Relaxed structures: GaAl3N4

In GaAl3N4, every Al atom was replaced by Sc, Y or In. Each began in the structure of GaAl3N4, and the atoms and the lattice relaxed within its symmetry.

GaAl3N4 (P3m1), relaxed in revPBE (SIESTA):
{"group": "P3m1", "cell": {"a": 3.164, "c": 10.218}, "sites": [["Al", "1a", 0, 0, 0.7501], ["Al", "1c", "2/3", "1/3", 0.5041], ["Al", "1c", "2/3", "1/3", 0.9956], ["Ga", "1a", 0, 0, 0.2506], ["N", "1a", 0, 0, 0.447], ["N", "1a", 0, 0, 0.9377], ["N", "1c", "2/3", "1/3", 0.1831], ["N", "1c", "2/3", "1/3", 0.6919]]}

GaSc3N4 (P-6m2), relaxed in PBEsol (VASP):
{"group": "P-6m2", "cell": {"a": 3.632, "c": 8.874}, "sites": [["Ga", "1a", 0, 0, 0], ["N", "1e", "2/3", "1/3", 0], ["N", "1f", "2/3", "1/3", 0.5], ["N", "2g", 0, 0, 0.2482], ["Sc", "1b", 0, 0, 0.5], ["Sc", "2i", "2/3", "1/3", 0.245]]}

GaSc3N4 (P-6m2), relaxed in revPBE (SIESTA):
{"group": "P-6m2", "cell": {"a": 3.684, "c": 9.067}, "sites": [["Ga", "1a", 0, 0, 0], ["N", "1e", "2/3", "1/3", 0], ["N", "1f", "2/3", "1/3", 0.5], ["N", "2g", 0, 0, 0.25], ["Sc", "1b", 0, 0, 0.5], ["Sc", "2i", "2/3", "1/3", 0.2458]]}

GaY3N4 (P3m1), relaxed in PBEsol (VASP):
{"group": "P3m1", "cell": {"a": 3.764, "c": 10.422}, "sites": [["Ga", "1a", 0, 0, 0.252], ["N", "1a", 0, 0, 0.437], ["N", "1a", 0, 0, 0.9521], ["N", "1c", "2/3", "1/3", 0.2224], ["N", "1c", "2/3", "1/3", 0.69], ["Y", "1a", 0, 0, 0.7342], ["Y", "1c", "2/3", "1/3", 0.0026], ["Y", "1c", "2/3", "1/3", 0.4698]]}

GaY3N4 (P3m1), relaxed in r2SCAN (VASP):
{"group": "P3m1", "cell": {"a": 3.758, "c": 10.734}, "sites": [["Ga", "1a", 0, 0, 0.2544], ["N", "1a", 0, 0, 0.4329], ["N", "1a", 0, 0, 0.9506], ["N", "1c", "2/3", "1/3", 0.2214], ["N", "1c", "2/3", "1/3", 0.6863], ["Y", "1a", 0, 0, 0.7371], ["Y", "1c", "2/3", "1/3", 0.006], ["Y", "1c", "2/3", "1/3", 0.4713]]}

GaY3N4 (P3m1), relaxed in revPBE (SIESTA):
{"group": "P3m1", "cell": {"a": 3.797, "c": 10.886}, "sites": [["Ga", "1a", 0, 0, 0.2546], ["N", "1a", 0, 0, 0.4351], ["N", "1a", 0, 0, 0.9493], ["N", "1c", "2/3", "1/3", 0.2192], ["N", "1c", "2/3", "1/3", 0.6864], ["Y", "1a", 0, 0, 0.7374], ["Y", "1c", "2/3", "1/3", 0.0048], ["Y", "1c", "2/3", "1/3", 0.4732]]}

GaIn3N4 (P3m1), relaxed in PBEsol (VASP):
{"group": "P3m1", "cell": {"a": 3.448, "c": 11.24}, "sites": [["Ga", "1a", 0, 0, 0.2533], ["In", "1a", 0, 0, 0.7508], ["In", "1c", "2/3", "1/3", 0.0103], ["In", "1c", "2/3", "1/3", 0.4914], ["N", "1a", 0, 0, 0.4249], ["N", "1a", 0, 0, 0.9423], ["N", "1c", "2/3", "1/3", 0.204], ["N", "1c", "2/3", "1/3", 0.683]]}

GaIn3N4 (P3m1), relaxed in revPBE (SIESTA):
{"group": "P3m1", "cell": {"a": 3.542, "c": 11.506}, "sites": [["Ga", "1a", 0, 0, 0.2535], ["In", "1a", 0, 0, 0.7503], ["In", "1c", "2/3", "1/3", 0.0101], ["In", "1c", "2/3", "1/3", 0.4907], ["N", "1a", 0, 0, 0.4254], ["N", "1a", 0, 0, 0.9427], ["N", "1c", "2/3", "1/3", 0.2042], ["N", "1c", "2/3", "1/3", 0.6831]]}
